Relaxed structures: Cr3C2

In Cr3C2, one Cr atom in 18 (site 1 of 2) was replaced by Cu or Sb. All runs used one cell of 30 atoms, in which the atoms and the lattice relaxed.

Cu substituting for Cr (site 1 of 2) in Cr3C2 (Cmcm), 1 in 18, relaxed in r2SCAN:
{"group": "Amm2", "cell": {"a": 6.892, "b": 8.427, "c": 9.156}, "sites": [["C", "2a", 0, 0, 0.0817], ["C", "2b", 0.5, 0, 0.5899], ["C", "4c", 0.2543, 0, 0.3284], ["C", "4d", 0, 0.1718, 0.5863], ["C", "4e", 0.5, 0.1686, 0.0931], ["C", "8f", 0.2466, 0.1679, 0.8341], ["Cr", "2b", 0.5, 0, 0.233], ["Cr", "4c", 0.1744, 0, 0.6914], ["Cr", "4c", 0.326, 0, 0.97], ["Cr", "4d", 0, 0.1669, 0.9371], ["Cr", "4e", 0.5, 0.1627, 0.7369], ["Cr", "8f", 0.1856, 0.1685, 0.1888], ["Cr", "8f", 0.3278, 0.1636, 0.4725], ["Cu", "2a", 0, 0, 0.4273]]}

Cu substituting for Cr (site 1 of 2) in Cr3C2 (Cmcm), 1 in 18, relaxed in PBEsol:
{"group": "Amm2", "cell": {"a": 6.882, "b": 8.355, "c": 9.092}, "sites": [["C", "2a", 0, 0, 0.0852], ["C", "2b", 0.5, 0, 0.585], ["C", "4c", 0.2542, 0, 0.3288], ["C", "4d", 0, 0.1712, 0.5865], ["C", "4e", 0.5, 0.169, 0.0895], ["C", "8f", 0.2479, 0.1679, 0.8343], ["Cr", "2b", 0.5, 0, 0.2332], ["Cr", "4c", 0.1743, 0, 0.6925], ["Cr", "4c", 0.3248, 0, 0.9714], ["Cr", "4d", 0, 0.1651, 0.9355], ["Cr", "4e", 0.5, 0.1621, 0.7364], ["Cr", "8f", 0.1847, 0.1683, 0.1887], ["Cr", "8f", 0.3236, 0.1639, 0.4743], ["Cu", "2a", 0, 0, 0.4264]]}

Cu substituting for Cr (site 1 of 2) in Cr3C2 (Cmcm), 1 in 18, relaxed in r2SCAN+rVV10:
{"group": "Amm2", "cell": {"a": 6.88, "b": 8.411, "c": 9.134}, "sites": [["C", "2a", 0, 0, 0.0821], ["C", "2b", 0.5, 0, 0.59], ["C", "4c", 0.254, 0, 0.3286], ["C", "4d", 0, 0.1717, 0.5861], ["C", "4e", 0.5, 0.1685, 0.0927], ["C", "8f", 0.2467, 0.1678, 0.8341], ["Cr", "2b", 0.5, 0, 0.2335], ["Cr", "4c", 0.1747, 0, 0.6912], ["Cr", "4c", 0.3258, 0, 0.9705], ["Cr", "4d", 0, 0.1666, 0.9366], ["Cr", "4e", 0.5, 0.1631, 0.7371], ["Cr", "8f", 0.1854, 0.1683, 0.1887], ["Cr", "8f", 0.3275, 0.1637, 0.4727], ["Cu", "2a", 0, 0, 0.427]]}

Cu substituting for Cr (site 1 of 2) in Cr3C2 (Cmcm), 1 in 18, relaxed in HSE06:
{"group": "Amm2", "cell": {"a": 6.836, "b": 8.348, "c": 9.088}, "sites": [["C", "2a", 0, 0, 0.0837], ["C", "2b", 0.5, 0, 0.5871], ["C", "4c", 0.2571, 0, 0.3267], ["C", "4d", 0, 0.1724, 0.5891], ["C", "4e", 0.5, 0.1697, 0.0948], ["C", "8f", 0.2442, 0.1678, 0.8342], ["Cr", "2b", 0.5, 0, 0.2316], ["Cr", "4c", 0.1746, 0, 0.6905], ["Cr", "4c", 0.3286, 0, 0.9664], ["Cr", "4d", 0, 0.1674, 0.9406], ["Cr", "4e", 0.5, 0.1598, 0.7373], ["Cr", "8f", 0.1886, 0.1694, 0.189], ["Cr", "8f", 0.3288, 0.1628, 0.472], ["Cu", "2a", 0, 0, 0.4262]]}

Sb substituting for Cr (site 1 of 2) in Cr3C2 (Cmcm), 1 in 18, relaxed in r2SCAN:
{"group": "Amm2", "cell": {"a": 7.111, "b": 8.349, "c": 9.249}, "sites": [["C", "2a", 0, 0, 0.0797], ["C", "2b", 0.5, 0, 0.5866], ["C", "4c", 0.2843, 0, 0.324], ["C", "4d", 0, 0.1749, 0.6099], ["C", "4e", 0.5, 0.1718, 0.0841], ["C", "8f", 0.249, 0.1684, 0.8363], ["Cr", "2b", 0.5, 0, 0.2183], ["Cr", "4c", 0.1757, 0, 0.6965], ["Cr", "4c", 0.3258, 0, 0.9667], ["Cr", "4d", 0, 0.1738, 0.9404], ["Cr", "4e", 0.5, 0.1622, 0.7354], ["Cr", "8f", 0.1886, 0.1701, 0.1861], ["Cr", "8f", 0.3283, 0.166, 0.4763], ["Sb", "2a", 0, 0, 0.4066]]}

Sb substituting for Cr (site 1 of 2) in Cr3C2 (Cmcm), 1 in 18, relaxed in PBEsol:
{"group": "Amm2", "cell": {"a": 7.088, "b": 8.289, "c": 9.2}, "sites": [["C", "2a", 0, 0, 0.0831], ["C", "2b", 0.5, 0, 0.585], ["C", "4c", 0.2839, 0, 0.3244], ["C", "4d", 0, 0.1746, 0.6105], ["C", "4e", 0.5, 0.1714, 0.0806], ["C", "8f", 0.249, 0.1689, 0.836], ["Cr", "2b", 0.5, 0, 0.2181], ["Cr", "4c", 0.1764, 0, 0.6969], ["Cr", "4c", 0.3244, 0, 0.968], ["Cr", "4d", 0, 0.1721, 0.9396], ["Cr", "4e", 0.5, 0.1631, 0.7353], ["Cr", "8f", 0.1876, 0.1689, 0.1861], ["Cr", "8f", 0.3272, 0.1662, 0.4767], ["Sb", "2a", 0, 0, 0.4083]]}

Sb substituting for Cr (site 1 of 2) in Cr3C2 (Cmcm), 1 in 18, relaxed in r2SCAN+rVV10:
{"group": "Amm2", "cell": {"a": 7.093, "b": 8.337, "c": 9.228}, "sites": [["C", "2a", 0, 0, 0.08], ["C", "2b", 0.5, 0, 0.5867], ["C", "4c", 0.2842, 0, 0.3243], ["C", "4d", 0, 0.1745, 0.609], ["C", "4e", 0.5, 0.1717, 0.0839], ["C", "8f", 0.2489, 0.1685, 0.8362], ["Cr", "2b", 0.5, 0, 0.2186], ["Cr", "4c", 0.1758, 0, 0.6964], ["Cr", "4c", 0.3258, 0, 0.967], ["Cr", "4d", 0, 0.1735, 0.9398], ["Cr", "4e", 0.5, 0.1623, 0.736], ["Cr", "8f", 0.1884, 0.1698, 0.186], ["Cr", "8f", 0.3279, 0.166, 0.4768], ["Sb", "2a", 0, 0, 0.4062]]}

Sb substituting for Cr (site 1 of 2) in Cr3C2 (Cmcm), 1 in 18, relaxed in HSE06:
{"group": "Amm2", "cell": {"a": 7.031, "b": 8.268, "c": 9.181}, "sites": [["C", "2a", 0, 0, 0.0814], ["C", "2b", 0.5, 0, 0.5835], ["C", "4c", 0.2858, 0, 0.3242], ["C", "4d", 0, 0.1757, 0.611], ["C", "4e", 0.5, 0.1727, 0.0833], ["C", "8f", 0.248, 0.1679, 0.8362], ["Cr", "2b", 0.5, 0, 0.2185], ["Cr", "4c", 0.1765, 0, 0.6963], ["Cr", "4c", 0.3271, 0, 0.9663], ["Cr", "4d", 0, 0.1739, 0.941], ["Cr", "4e", 0.5, 0.1603, 0.7348], ["Cr", "8f", 0.1896, 0.1698, 0.186], ["Cr", "8f", 0.3255, 0.1668, 0.4767], ["Sb", "2a", 0, 0, 0.4072]]}
